Relaxed structures: In8SeS4Te3

A uniaxial stress strained In8SeS4Te3 along [001]. Positive strain is tensile. Indices refer to the conventional cell of the ordered crystal (Cmm2). The atoms and the rest of the lattice relaxed, so that the only stress is the imposed one.

In8SeS4Te3 (Cmm2), -1.5% uniaxial strain along [001], relaxed in PBEsol (VASP):
{"group": "Cmm2", "cell": {"a": 6.786, "b": 11.463, "c": 11.041}, "sites": [["In", "4c", 0.25, 0.25, 0.5155], ["In", "4c", 0.25, 0.25, 0.9844], ["In", "4d", 0.2431, 0.5, 0.2656], ["In", "4d", 0.2477, 0.5, 0.7416], ["S", "2a", 0, 0, 0.5764], ["S", "2b", 0, 0.5, 0.4356], ["S", "4e", 0, 0.3371, 0.744], ["Se", "2a", 0, 0, 0.9213], ["Te", "2b", 0, 0.5, 0.0583], ["Te", "4e", 0, 0.1914, 0.2532]]}

In8SeS4Te3 (Cmm2), -0.75% uniaxial strain along [001], relaxed in PBEsol (VASP):
{"group": "Cmm2", "cell": {"a": 6.776, "b": 11.441, "c": 11.125}, "sites": [["In", "4c", 0.25, 0.25, 0.5152], ["In", "4c", 0.25, 0.25, 0.9846], ["In", "4d", 0.2428, 0.5, 0.2653], ["In", "4d", 0.2478, 0.5, 0.7419], ["S", "2a", 0, 0, 0.5776], ["S", "2b", 0, 0.5, 0.4344], ["S", "4e", 0, 0.3367, 0.744], ["Se", "2a", 0, 0, 0.9205], ["Te", "2b", 0, 0.5, 0.059], ["Te", "4e", 0, 0.1917, 0.2533]]}

In8SeS4Te3 (Cmm2), +0.75% uniaxial strain along [001], relaxed in PBEsol (VASP):
{"group": "Cmm2", "cell": {"a": 6.756, "b": 11.41, "c": 11.293}, "sites": [["In", "4c", 0.25, 0.25, 0.5151], ["In", "4c", 0.25, 0.25, 0.9848], ["In", "4d", 0.2426, 0.5, 0.2646], ["In", "4d", 0.248, 0.5, 0.7423], ["S", "2a", 0, 0, 0.5799], ["S", "2b", 0, 0.5, 0.4317], ["S", "4e", 0, 0.3363, 0.7438], ["Se", "2a", 0, 0, 0.9187], ["Te", "2b", 0, 0.5, 0.0608], ["Te", "4e", 0, 0.1921, 0.2537]]}

In8SeS4Te3 (Cmm2), +1.5% uniaxial strain along [001], relaxed in PBEsol (VASP):
{"group": "Cmm2", "cell": {"a": 6.749, "b": 11.392, "c": 11.377}, "sites": [["In", "4c", 0.25, 0.25, 0.5151], ["In", "4c", 0.25, 0.25, 0.9849], ["In", "4d", 0.2424, 0.5, 0.2644], ["In", "4d", 0.248, 0.5, 0.7424], ["S", "2a", 0, 0, 0.581], ["S", "2b", 0, 0.5, 0.4305], ["S", "4e", 0, 0.336, 0.7437], ["Se", "2a", 0, 0, 0.9178], ["Te", "2b", 0, 0.5, 0.0618], ["Te", "4e", 0, 0.1923, 0.2539]]}

In8SeS4Te3 (Cmm2), +1.5% uniaxial strain along [001], other dimensions held, relaxed in PBEsol (VASP):
{"group": "Cmm2", "cell": {"a": 6.765, "b": 11.424, "c": 11.377}, "sites": [["In", "4c", 0.25, 0.25, 0.5152], ["In", "4c", 0.25, 0.25, 0.985], ["In", "4d", 0.2424, 0.5, 0.2643], ["In", "4d", 0.248, 0.5, 0.7424], ["S", "2a", 0, 0, 0.5812], ["S", "2b", 0, 0.5, 0.43], ["S", "4e", 0, 0.3367, 0.7436], ["Se", "2a", 0, 0, 0.9176], ["Te", "2b", 0, 0.5, 0.0618], ["Te", "4e", 0, 0.1918, 0.2541]]}
